Relaxed structures: TaWMo2S8

The amount of Sb in TaWMo2S8 was varied, by putting it in place of one S atom (site 4 of 8) in cells of 36 and 12 atoms. In each cell the atoms and the lattice relaxed.

Sb substituting for S (site 4 of 8) in TaWMo2S8 (P3m1), 4.17% Sb, relaxed in r2SCAN+D3(BJ) (VASP):
{"group": "P31m", "cell": {"a": 5.531, "c": 25.156}, "sites": [["Mo", "1a", 0, 0, 0.1322], ["Mo", "2b", "1/3", "2/3", 0.1326], ["Mo", "3c", 0, 0.6667, 0.3768], ["S", "1a", 0, 0, 0.3153], ["S", "1a", 0, 0, 0.4382], ["S", "1a", 0, 0, 0.804], ["S", "2b", "1/3", "2/3", 0.3153], ["S", "2b", "1/3", "2/3", 0.4382], ["S", "2b", "1/3", "2/3", 0.8023], ["S", "2b", "1/3", "2/3", 0.9308], ["S", "3c", 0, 0.6654, 0.071], ["S", "3c", 0, 0.6666, 0.5599], ["S", "3c", 0, 0.6669, 0.6833], ["S", "3c", 0, 0.6672, 0.1939], ["Sb", "1a", 0, 0, 0.9555], ["Ta", "3c", 0, 0.6663, 0.8655], ["W", "1a", 0, 0, 0.6216], ["W", "2b", "1/3", "2/3", 0.6217]]}

Sb substituting for S (site 4 of 8) in TaWMo2S8 (P3m1), 4.17% Sb, relaxed in rev-vdW-DF2 (VASP):
{"group": "P31m", "cell": {"a": 5.524, "c": 25.179}, "sites": [["Mo", "1a", 0, 0, 0.1324], ["Mo", "2b", "1/3", "2/3", 0.1328], ["Mo", "3c", 0, 0.6667, 0.3768], ["S", "1a", 0, 0, 0.3148], ["S", "1a", 0, 0, 0.4388], ["S", "1a", 0, 0, 0.8026], ["S", "2b", "1/3", "2/3", 0.3148], ["S", "2b", "1/3", "2/3", 0.4388], ["S", "2b", "1/3", "2/3", 0.8014], ["S", "2b", "1/3", "2/3", 0.9315], ["S", "3c", 0, 0.6654, 0.0706], ["S", "3c", 0, 0.6666, 0.5592], ["S", "3c", 0, 0.6669, 0.6839], ["S", "3c", 0, 0.6672, 0.1947], ["Sb", "1a", 0, 0, 0.9567], ["Ta", "3c", 0, 0.6664, 0.8652], ["W", "1a", 0, 0, 0.6216], ["W", "2b", "1/3", "2/3", 0.6216]]}
